Crystal record: Cs2SI2Cl2Br2 (Fmmm)

Cs2SI2Cl2Br2 was built from Cs2SCl4Br2 (I4/mmm) by replacing 50% of the Cl by I in an ordered pattern.

How was it computed?
Structure relaxed by r2SCAN in our DFT code. Also run on that structure: the hybrid HISS+SOC (our DFT code). Relaxed separately: PBEsol (our DFT code).

Computing times, on virtual CPUs of a shared Intel Xeon server
Method | k-points | One run
r2SCAN (our DFT code) | 5×5×5 | 3.8 min on 1 CPU
PBEsol (our DFT code) | 5×5×5 | 3.4 min on 1 CPU
HLE17 (VASP) | 5×5×5 | not given
r2SCAN+D3(BJ)-ATM (our DFT code) | 5×5×5 | 2 min on 1 CPU
HSE06 (Quantum ESPRESSO) | 3×3×3 | not given
HISS+SOC (our DFT code) | 3×3×3 | 6.2 min on 4 CPUs
One run is the wall time to compute the 9-atom cell from scratch, at fixed geometry with those k-points, plus any analysis of its bands, orbitals and charges, which differs between methods.

An atom moved by 1.0 Å as the cell relaxed, so its bonds may not be those that it was built with. The cell's proportions changed by 40% as it relaxed. The formation energy's elemental references include the Br2 molecule, the I2 molecule and the S8 molecule. HISS is a doubly range-separated hybrid on PBE, with exact exchange only at middle range.

Where are the atoms?
{"space_group": "Fmmm (No. 69)", "abc_angstrom": [9.016, 11.865, 12.055], "angles": [90, 90, 90], "sites": [["S", "4a", 0, 0, 0], ["I", "8g", 0.3441, 0, 0], ["Cl", "8h", 0, 0.1979, 0], ["Br", "8i", 0, 0, 0.2074], ["Cs", "8f", 0.25, 0.25, 0.25]]}

What does the calculation predict?
Property | Method and value
Band gap (eV) | r2SCAN gives 1.26, HISS+SOC gives 2.22, PBEsol gives 0.85
Formation energy (eV/atom) | r2SCAN gives −1.099, PBEsol gives −1.040
Volume per atom (Å³) | r2SCAN gives 35.82, PBEsol gives 33.42
Bulk modulus (GPa) | PBEsol gives 16
Harmonic-mean hole mass (m_e) | r2SCAN gives 0.34
Shear modulus (GPa) | PBEsol gives 8

In r2SCAN the gap is nearly direct; the valence edge is mainly S p and I p; the conduction edge is mainly I p.

What is known of its stability?
At 0 K, r2SCAN finds it unstable, with imaginary vibration at the zone centre (down to 31i cm⁻¹).